Crystal record: In3Ga3AlP7 (R3m)

In3Ga3AlP7 was derived from In3Ga3AlSb7 (R3m; itself made from GaSb by substitution) by replacing Sb by P.

Method
We optimised the atoms and lattice with plane-wave PBE in VASP, keeping the symmetry. We then ran r2SCAN+D3(BJ) (VASP) on the result. For comparison we relaxed it with the machine-learned potential PET-MAD-S 1.6+D3(BJ).

Computing times, on virtual CPUs of a shared server
Method | k-points | One run
PBE (VASP) | 8×8×8 | 4.4 min on 4 CPUs
r2SCAN+D3(BJ) (VASP) | 8×8×8 | 18 min on 8 CPUs
PET-MAD-S 1.6+D3(BJ) | n/a | under 1 s on 1 CPU
One run is the wall time to compute the 14-atom cell from scratch, at fixed geometry with those k-points, plus any analysis of its bands, orbitals and charges, which differs between methods.

The formation energy's elemental references include orthorhombic P.

Properties
Property | Method and value
Band gap (eV) | PBE gives 0.69, r2SCAN+D3(BJ) gives 1.08
Formation energy (eV/atom) | PBE gives −0.337, PET-MAD-S 1.6+D3(BJ) gives −0.443
Volume per atom (Å³) | PBE gives 23.20, PET-MAD-S 1.6+D3(BJ) gives 22.27
Bulk modulus (GPa) | PET-MAD-S 1.6+D3(BJ) gives 74
Harmonic-mean electron mass (m_e) | PBE gives 0.082

In PBE the gap is direct; the valence edge is mainly P p; the conduction edge is mainly Ga s and P s.

Stability
At 0 K, PET-MAD-S 1.6+D3(BJ) finds no imaginary vibration in a supercell of 56 atoms.

Structure
Trigonal, R3m (No. 160, hexagonal axes), with a = 4.029 Å, c = 69.298 Å
Al 3a (0, 0, 0.5703)
Ga 3a (0, 0, 0.9995), 3a (0, 0, 0.4290), 3a (0, 0, 0.8584)
In 3a (0, 0, 0.7141), 3a (0, 0, 0.1436), 3a (0, 0, 0.2846)
P 3a (0, 0, 0.6769), 3a (0, 0, 0.3947), 3a (0, 0, 0.1064), 3a (0, 0, 0.8241), 3a (0, 0, 0.5359), 3a (0, 0, 0.2474), 3a (0, 0, 0.9652)